Crystal record: Pt3Cu2 (R-3m)

The starting structure is a calculated one from the Alexandria database (agm003195010).

We optimised the atoms and lattice with plane-wave r2SCAN in our DFT code, keeping the symmetry. We then ran the hybrid HSE06 (our DFT code) on the result. For comparison we relaxed it with PBEsol (our DFT code) and the machine-learned potential PET-MAD-S 1.6.

Computing times, on virtual CPUs of a shared AMD EPYC server
Method | k-points | One run
r2SCAN (our DFT code) | 16×16×16 | 93 s on 2 CPUs
r2SCAN (VASP) | 16×16×16 | not given
PBEsol (our DFT code) | 16×16×16 | 82 s on 1 CPU
r2SCAN+SOC (our DFT code) | 16×16×16 | 93 s on 4 CPUs
HSE06 (our DFT code) | 15×15×15 | 63 s on 16 CPUs
PET-MAD-S 1.6 | n/a | under 1 s on 1 CPU
One run is the wall time to compute the 5-atom cell from scratch, at fixed geometry with those k-points, plus any analysis of its bands, orbitals and charges, which differs between methods.

HSE06 tends to make a metal's bands too wide and its moments too large, so a GGA is often nearer to measurement. The density of states is a broadened average over interpolated bands, and can be 20% or more from the value at the Fermi level itself.

The crystal is trigonal (R-3m). Its primitive cell in fractional coordinates:
a, b, c = 2.723, 2.723, 10.991 Å; α, β, γ = 97.11°, 97.11°, 60°
Cu 0.6016 0.6016 0.8049
Cu 0.3984 0.3984 0.1951
Pt 0 0 0
Pt 0.7962 0.7962 0.3886
Pt 0.2038 0.2038 0.6114

Formation energy (eV/atom): r2SCAN gives −0.145, PBEsol gives −0.116, PET-MAD-S 1.6 gives −0.159
Volume per atom (Å³): r2SCAN gives 13.97, PBEsol gives 13.74, PET-MAD-S 1.6 gives 13.95
Bulk modulus (GPa): PBEsol gives 241, PET-MAD-S 1.6 gives 214
Density of states at E_F (states/eV per atom): r2SCAN gives 0.76, HSE06 gives 0.49, PBEsol gives 0.82
Shear modulus (GPa): PBEsol gives 86, PET-MAD-S 1.6 gives 79
Debye temperature from elasticity (K): PBEsol gives 312, PET-MAD-S 1.6 gives 300
Highest phonon at Γ (cm⁻¹): PBEsol gives 248, PET-MAD-S 1.6 gives 244

It has no band gap in r2SCAN, and the states at the Fermi level are mainly Pt d. It has none in HSE06 either. The force field MEAM disagrees on the highest TO phonon at Γ, giving 169 cm⁻¹.

At 0 K, PBEsol finds no imaginary vibration at the zone centre.